Computed properties of Cu2Si (Cmcm)

This crystal was built from Cu2Si (P-62m) by relaxing it anew from a structure of space group Cmcm.

Method
Structure relaxed by r2SCAN in our DFT code. Relaxed separately: the hybrid HSE06 (our DFT code).

Computing times, on virtual CPUs of a shared AMD EPYC server
Method | k-points | One run
r2SCAN (our DFT code) | 10×10×9 | 47 s on 1 CPU
r2SCAN+rVV10 (our DFT code) | 10×10×9 | 28 s on 1 CPU
HSE06 (our DFT code) | 10×10×9 | 42 s on 8 CPUs
One run is the wall time to compute the 6-atom cell from scratch, at fixed geometry with those k-points, plus any analysis of its bands, orbitals and charges, which differs between methods.

The plasma energy is the unscreened one, from the bands' slopes on the Fermi surface, which was sampled on a fine grid of its own, and not on the k-mesh. It is not the plasmon's energy, which is shifted by transitions between bands. Among metals that have been measured, Drude fits to optical data mostly come within 10% of such values for simple and noble metals. They are up to about 40% lower for transition metals and their compounds, and lower still for strongly correlated ones. The mean over directions is a root mean square. The resistivity is only the part that phonons cause in a perfect, ordered crystal, by the Boltzmann equation with harmonic phonons and no thermal expansion. In tests, half of 74 compounds measured 1.1 to 2 times r2SCAN's value, or 1.2 to 2.1 times PBEsol's, in part from their defects. A quarter measured more, carbides often several times as much, and a few about a third less than was computed. The mean over directions is the inverse of the mean conductivity, and is near a polycrystal's value. HSE06 tends to make a metal's bands too wide and its moments too large, so a GGA is often nearer to measurement.

Structure
The crystal is orthorhombic (Cmcm). Its primitive cell in fractional coordinates:
a, b, c = 4.326, 4.326, 4.4 Å; α, β, γ = 90°, 90°, 60.17°
Si 0.3203 0.6797 0.25
Si 0.6797 0.3203 0.75
Cu 0.9833 0.3486 0.25
Cu 0.0167 0.6514 0.75
Cu 0.3486 0.9833 0.75
Cu 0.6514 0.0167 0.25

Properties
Property | r2SCAN | HSE06
Formation energy (eV/atom) | 0.024 | 0.016
Volume per atom (Å³) | 11.91 | 12.31
Resistivity from phonons at 300 K (mean over directions), in μΩ cm | 10.7 | n/a
Drude plasma energy (mean over directions), in eV | 5.53 | n/a

It has no band gap in r2SCAN, and the states at the Fermi level are mainly Si p and Cu d. It has none in HSE06 either. N12 in the program VASP disagrees on the formation energy, giving −0.136 eV/atom.

Stability
At 0 K, r2SCAN finds no imaginary vibration in a supercell of 288 atoms. In r2SCAN it is unstable against its elements.